Relaxed structures: NbW3S3Se5

In NbW3S3Se5 at 1 GPa, every W atom was replaced by Mo, Sn or Re. Each began in the structure of NbW3S3Se5, and the atoms and the lattice relaxed at 1 GPa within its symmetry.

NbMo3S3Se5 (P3m1), at 1 GPa, relaxed in r2SCAN+D3(BJ) (VASP):
{"group": "P3m1", "cell": {"a": 3.276, "c": 25.018}, "sites": [["Mo", "1a", 0, 0, 0.3754], ["Mo", "1c", "2/3", "1/3", 0.1271], ["Mo", "1c", "2/3", "1/3", 0.6216], ["Nb", "1a", 0, 0, 0.8782], ["S", "1a", 0, 0, 0.0664], ["S", "1a", 0, 0, 0.1878], ["S", "1c", "2/3", "1/3", 0.4354], ["Se", "1a", 0, 0, 0.5551], ["Se", "1a", 0, 0, 0.688], ["Se", "1c", "2/3", "1/3", 0.3084], ["Se", "1c", "2/3", "1/3", 0.8094], ["Se", "1c", "2/3", "1/3", 0.9472]]}

NbMo3S3Se5 (P3m1), at 1 GPa, relaxed in rev-vdW-DF2 (VASP):
{"group": "P3m1", "cell": {"a": 3.274, "c": 25.024}, "sites": [["Mo", "1a", 0, 0, 0.3753], ["Mo", "1c", "2/3", "1/3", 0.1273], ["Mo", "1c", "2/3", "1/3", 0.6216], ["Nb", "1a", 0, 0, 0.8782], ["S", "1a", 0, 0, 0.0659], ["S", "1a", 0, 0, 0.1885], ["S", "1c", "2/3", "1/3", 0.4359], ["Se", "1a", 0, 0, 0.5543], ["Se", "1a", 0, 0, 0.6888], ["Se", "1c", "2/3", "1/3", 0.3075], ["Se", "1c", "2/3", "1/3", 0.8086], ["Se", "1c", "2/3", "1/3", 0.9481]]}

NbSn3S3Se5 (P3m1), at 1 GPa, relaxed in r2SCAN+D3(BJ) (VASP):
{"group": "P3m1", "cell": {"a": 3.598, "c": 24.535}, "sites": [["Nb", "1a", 0, 0, 0.8776], ["S", "1a", 0, 0, 0.0586], ["S", "1a", 0, 0, 0.1889], ["S", "1c", "2/3", "1/3", 0.4411], ["Se", "1a", 0, 0, 0.5537], ["Se", "1a", 0, 0, 0.6948], ["Se", "1c", "2/3", "1/3", 0.306], ["Se", "1c", "2/3", "1/3", 0.8119], ["Se", "1c", "2/3", "1/3", 0.9433], ["Sn", "1a", 0, 0, 0.3764], ["Sn", "1c", "2/3", "1/3", 0.1238], ["Sn", "1c", "2/3", "1/3", 0.6241]]}

NbSn3S3Se5 (P3m1), at 1 GPa, relaxed in rev-vdW-DF2 (VASP):
{"group": "P3m1", "cell": {"a": 3.634, "c": 23.708}, "sites": [["Nb", "1a", 0, 0, 0.8774], ["S", "1a", 0, 0, 0.0564], ["S", "1a", 0, 0, 0.1936], ["S", "1c", "2/3", "1/3", 0.4452], ["Se", "1a", 0, 0, 0.5482], ["Se", "1a", 0, 0, 0.6976], ["Se", "1c", "2/3", "1/3", 0.3024], ["Se", "1c", "2/3", "1/3", 0.8099], ["Se", "1c", "2/3", "1/3", 0.9449], ["Sn", "1a", 0, 0, 0.3766], ["Sn", "1c", "2/3", "1/3", 0.125], ["Sn", "1c", "2/3", "1/3", 0.6227]]}
